Relaxed structures: AgO

In AgO, every Ag atom was replaced by Li, Na or Cu. Each began in the structure of AgO, and the atoms and the lattice relaxed within its symmetry.

LiO (P42/mmc), unstable to distortion according to a learned potential, relaxed in PBE:
{"group": "P4_2/mmc", "cell": {"a": 3.344, "c": 3.829}, "sites": [["Li", "2c", 0, 0.5, 0], ["O", "2e", 0, 0, 0.25]]}

NaO (P42/mmc), unstable to distortion according to a learned potential, relaxed in PBE:
{"group": "P4_2/mmc", "cell": {"a": 4.074, "c": 3.995}, "sites": [["Na", "2c", 0, 0.5, 0], ["O", "2e", 0, 0, 0.25]]}

CuO (P42/mmc), held on the lattice of AgO, relaxed in PBE:
{"group": "P4_2/mmc", "cell": {"a": 3.295, "c": 5.557}, "sites": [["Cu", "2c", 0, 0.5, 0], ["O", "2e", 0, 0, 0.25]]}
